Relaxed structures: NiPbF6

Films of NiPbF6 with (10-10) faces were cut to different thicknesses. Each has the bulk's composition, and bare surfaces. The in-plane lattice was held at the bulk's, and all atoms relaxed.

NiPbF6 (R-3), spin-polarized, relaxed in r2SCAN:
{"group": "R-3", "cell": {"a": 5.105, "c": 14.196}, "sites": [["F", "18f", 0.012, 0.6534, 0.248], ["Ni", "3b", 0, 0, 0.5], ["Pb", "3a", 0, 0, 0]]}

NiPbF6 (R-3), spin-polarized, relaxed in HSE06:
{"group": "R-3", "cell": {"a": 5.329, "c": 14.103}, "sites": [["F", "18f", 0.0062, 0.621, 0.2489], ["Ni", "3b", 0, 0, 0.5], ["Pb", "3a", 0, 0, 0]]}

The (10-10) surface of NiPbF6 (R-3), 4.5 Å film, spin-polarized, relaxed in r2SCAN:
24
Lattice="5.1091 0 0 0 14.1912 0 0 0 16.3048" pbc="T T F"
F 2.387 1.202 5.939
F 3.909 4.105 6.542
F 3.811 12.139 6.632
F 1.11 13.101 7.179
F 4.54 1.194 7.254
F 1.177 6.194 7.268
F 1.109 10.459 7.316
Pb 3.001 13.939 7.3
Ni 3.061 2.539 7.409
F 1.364 3.416 7.352
F 2.891 8.288 7.713
Pb 0 4.73 8.152
Ni 0 11.826 8.152
F 2.218 1.173 8.592
Ni 2.048 6.922 8.896
F 3.932 3.267 9.037
F 3.746 6.045 8.953
Pb 2.108 9.713 9.005
F 4 13.193 8.988
F 0.569 8.267 9.051
F 3.999 10.551 9.126
F 1.298 11.513 9.672
F 1.2 5.355 9.762
F 2.722 8.259 10.366

The (10-10) surface of NiPbF6 (R-3), 4.5 Å film, spin-polarized, relaxed in PBEsol:
24
Lattice="5.1732 0 0 0 14.1236 0 0 0 16.3048" pbc="T T F"
F 2.4 1.24 5.971
F 3.984 3.976 6.523
F 3.856 11.99 6.68
F 1.074 13.016 7.136
F 4.554 1.17 7.247
F 1.191 6.215 7.268
F 1.085 10.413 7.323
Pb 2.999 13.83 7.293
Ni 3.112 2.502 7.438
F 1.461 3.432 7.383
F 2.927 8.255 7.703
Pb 0 4.708 8.152
Ni 0 11.77 8.152
F 2.246 1.161 8.602
F 3.712 5.983 8.922
Ni 2.062 6.913 8.867
F 3.982 3.2 9.037
Pb 2.174 9.71 9.012
F 4.088 13.126 8.982
F 0.619 8.246 9.058
F 4.099 10.523 9.169
F 1.318 11.549 9.625
F 1.189 5.439 9.781
F 2.773 8.175 10.333

The (10-10) surface of NiPbF6 (R-3), 4.5 Å film, spin-polarized, relaxed in HSE06:
24
Lattice="5.3289 0 0 0 14.1028 0 0 0 16.3048" pbc="T T F"
F 2.479 1.171 5.993
F 4.133 4.09 6.561
F 4.12 12.231 6.566
F 4.68 1.227 7.225
F 1.138 6.152 7.26
F 1.093 10.35 7.324
Pb 3.176 13.883 7.346
Ni 3.186 2.571 7.438
F 1.468 3.456 7.445
F 1.353 12.95 7.354
F 2.934 8.215 7.666
Pb 0 4.701 8.152
Ni 0 11.752 8.152
F 2.395 1.186 8.639
F 3.861 5.946 8.86
Ni 2.143 6.831 8.867
F 4.191 3.25 9.044
Pb 2.152 9.622 8.959
F 3.976 10.555 8.951
F 4.236 13.154 8.981
F 0.649 8.175 9.08
F 1.196 5.312 9.744
F 1.209 11.274 9.738
F 2.85 8.231 10.311

The (10-10) surface of NiPbF6 (R-3), 6.0 Å film, spin-polarized, relaxed in r2SCAN:
32
Lattice="5.1091 0 0 0 14.1912 0 0 0 17.7983" pbc="T T F"
F 0.266 4.366 5.116
F 3.136 10.192 6.212
F 3.71 2.36 6.487
Pb 4.808 4.157 7
F 3.137 5.362 7.241
Ni 2.293 1.322 7.328
F 1.369 2.982 7.562
F 0.969 11.658 7.596
F 0.843 0.187 7.677
F 0.731 5.809 7.844
F 0.846 8.826 7.877
F 3.567 12.472 7.987
Pb 2.621 10.484 8.094
F 3.346 8.388 8.357
F 3.428 1.058 8.827
Ni 0.182 12.906 8.843
F 4.235 3.672 8.971
Ni 2.373 6.016 8.955
F 4.317 10.533 9.441
Pb 5.042 8.437 9.705
F 4.096 6.45 9.811
F 1.709 10.095 9.922
F 1.824 13.113 9.955
F 1.711 4.543 10.121
F 1.186 1.749 10.236
F 1.585 7.264 10.202
Ni 0.262 3.409 10.47
F 4.527 13.56 10.558
Pb 2.856 0.573 10.799
F 3.953 2.37 11.311
F 4.528 8.729 11.587
F 2.288 0.364 12.682

The (10-10) surface of NiPbF6 (R-3), 6.0 Å film, spin-polarized, relaxed in PBEsol:
32
Lattice="5.1732 0 0 0 14.1236 0 0 0 17.7983" pbc="T T F"
F 0.184 4.382 5.057
F 3.13 10.193 6.205
F 3.696 2.311 6.472
Pb 4.835 4.127 6.968
F 3.156 5.358 7.292
Ni 2.301 1.322 7.353
F 1.374 2.956 7.524
F 0.852 0.187 7.649
F 1.017 11.655 7.612
F 0.745 5.764 7.876
F 0.862 8.79 7.864
F 3.687 12.425 8
Pb 2.666 10.447 8.116
F 3.397 8.355 8.321
F 3.453 1.069 8.802
Ni 0.216 12.875 8.843
F 4.307 3.639 8.996
Ni 2.37 5.956 8.955
F 4.362 10.477 9.477
Pb 5.094 8.385 9.682
F 4.073 6.407 9.798
F 1.724 10.041 9.935
F 1.841 13.067 9.922
F 1.734 4.521 10.149
F 1.569 7.176 10.186
F 1.213 1.752 10.274
Ni 0.286 3.386 10.445
F 4.603 13.473 10.506
Pb 2.925 0.58 10.83
F 4.064 2.397 11.327
F 4.63 8.638 11.593
F 2.403 0.326 12.741
